Tetragonal Cs2YTa2O8 from first principles

This crystal was modelled from Cs2LaTa2O8 (P4/mmm; itself made from Rb2LaNb2O8 by substitution) by replacing La by Y.

Method
Structure relaxed by PBE in the program VASP. Relaxed separately: the machine-learned potential SevenNet-0.

Computing times, on virtual CPUs of a shared server
Method | k-points | One run
PBE (VASP) | 9×9×2 | 3.9 min on 2 CPUs
r2SCAN (VASP) | 9×9×2 | 8.7 min on 2 CPUs
SevenNet-0 | n/a | under 1 s on 1 CPU
One run is the wall time to compute the 13-atom cell from scratch, at fixed geometry with those k-points, plus any analysis of its bands, orbitals and charges, which differs between methods.

A machine-learned potential finds that this structure, once disturbed, distorts and gains at least 114 meV per atom. The density of states is a broadened average over interpolated bands, and can be 20% or more from the value at the Fermi level itself. The orbitals' densities at the program's own Fermi level add up to more than the PBE density of states. Two such values in three are over 10% too low, and some by half.

Properties
Property | Method and value
Formation energy (eV/atom) | PBE gives −2.487, SevenNet-0 gives −2.549
Volume per atom (Å³) | PBE gives 17.80, SevenNet-0 gives 17.89
Bulk modulus (GPa) | SevenNet-0 gives 56
Density of states within 0.4 eV of E_F (states/eV per atom) | PBE gives 0.38

It has no band gap in PBE, and the states at the Fermi level are mainly O p.

Stability
At 0 K, SevenNet-0 finds it unstable, with imaginary vibration at the zone centre (down to 134i cm⁻¹).

Structure
The crystal is tetragonal (P4/mmm). Its primitive cell in extended XYZ format, in Å:
13
Lattice="3.8893 0 0 0 0 -3.8893 0 15.2937 0" pbc="T T T"
O 1.945 7.647 -1.945
O 1.945 11.286 -1.945
O 1.945 4.008 -1.945
O 1.945 0 -1.945
O 1.945 13.55 0
O 0 13.55 -1.945
O 1.945 1.743 0
O 0 1.743 -1.945
Cs 0 9.559 0
Cs 0 5.735 0
Y 0 0 0
Ta 1.945 13.096 -1.945
Ta 1.945 2.198 -1.945